Relaxed structures: YSc2AlN4

In YSc2AlN4, every Sc atom was replaced by Ga or In. Each began in the structure of YSc2AlN4, and the atoms and the lattice relaxed within its symmetry.

YGa2AlN4 (I-4m2), unstable to distortion according to a learned potential, relaxed in r2SCAN (VASP):
{"group": "I-4m2", "cell": {"a": 4.543, "c": 8.37}, "sites": [["Al", "2b", 0, 0, 0.5], ["Ga", "2a", 0, 0, 0], ["Ga", "2c", 0, 0.5, 0.25], ["N", "4e", 0, 0, 0.2598], ["N", "4f", 0, 0.5, 0.0195], ["Y", "2d", 0, 0.5, 0.75]]}

YIn2AlN4 (I-4m2), unstable to distortion according to a learned potential, relaxed in r2SCAN (VASP):
{"group": "I-4m2", "cell": {"a": 4.646, "c": 9.09}, "sites": [["Al", "2b", 0, 0, 0.5], ["In", "2a", 0, 0, 0], ["In", "2c", 0, 0.5, 0.25], ["N", "4e", 0, 0, 0.2793], ["N", "4f", 0, 0.5, 0.0065], ["Y", "2d", 0, 0.5, 0.75]]}

YGa2AlN4 (I-4m2), held on the lattice of YSc2AlN4, relaxed in r2SCAN (VASP):
{"group": "I-4m2", "cell": {"a": 4.575, "c": 8.942}, "sites": [["Al", "2b", 0, 0, 0.5], ["Ga", "2a", 0, 0, 0], ["Ga", "2c", 0, 0.5, 0.25], ["N", "4e", 0, 0, 0.2687], ["N", "4f", 0, 0.5, 0.0194], ["Y", "2d", 0, 0.5, 0.75]]}
